Relaxed structures: CdSiSeTe2

A uniaxial stress strained a sheet of CdSiSeTe2 in its plane, at right angles to a shortest lattice vector. Positive strain is tensile. The atoms and the rest of the lattice relaxed, so that the only stress is the imposed one.

A sheet of CdSiSeTe2, relaxed in PBE (GPAW):
5
Lattice="0 3.8369 0 -3.3229 -1.9185 0 0 0 19.8875" pbc="T T F"
Te -2.215 0 6.507
Cd 0 0 8.406
Se -1.108 1.918 10.315
Si -2.215 0 11.858
Te 0 0 13.373

A sheet of CdSiSeTe2, -1% uniaxial strain in its plane, at right angles to a shortest lattice vector, relaxed in PBE (GPAW):
5
Lattice="0 3.8611 0 -3.2899 -1.9305 0 0 0 19.8875" pbc="T T F"
Te -2.218 0 6.501
Cd -0.005 0 8.405
Se -1.081 1.931 10.317
Si -2.193 0 11.859
Te -3.276 1.931 13.377

A sheet of CdSiSeTe2, -0.5% uniaxial strain in its plane, at right angles to a shortest lattice vector, relaxed in PBE (GPAW):
5
Lattice="0 3.8499 0 -3.3065 -1.925 0 0 0 19.8875" pbc="T T F"
Te -2.218 0 6.505
Cd -0.003 0 8.406
Se -1.095 1.925 10.316
Si -2.203 0 11.859
Te -3.298 1.925 13.375

A sheet of CdSiSeTe2, +0.5% uniaxial strain in its plane, at right angles to a shortest lattice vector, relaxed in PBE (GPAW):
5
Lattice="0 3.8222 0 -3.3397 -1.9111 0 0 0 19.8875" pbc="T T F"
Te -2.212 0 6.509
Cd -3.337 1.911 8.407
Se -1.122 1.911 10.315
Si -2.227 0 11.857
Te -0.008 0 13.372

A sheet of CdSiSeTe2, +1% uniaxial strain in its plane, at right angles to a shortest lattice vector, relaxed in PBE (GPAW):
5
Lattice="0 3.8072 0 -3.3563 -1.9036 0 0 0 19.8875" pbc="T T F"
Te -2.207 0 6.511
Cd -3.35 1.904 8.407
Se -1.14 1.904 10.314
Si -2.237 0 11.857
Te -0.016 0 13.371

A sheet of CdSiSeTe2, +1% uniaxial strain in its plane, at right angles to a shortest lattice vector, other dimensions held, relaxed in PBE (GPAW):
5
Lattice="0 3.8372 0 -3.3563 -1.9186 0 0 0 19.8875" pbc="T T F"
Te -2.221 0 6.524
Cd -3.353 1.919 8.41
Se -1.13 1.919 10.311
Si -2.237 0 11.853
Te -0.009 0 13.362
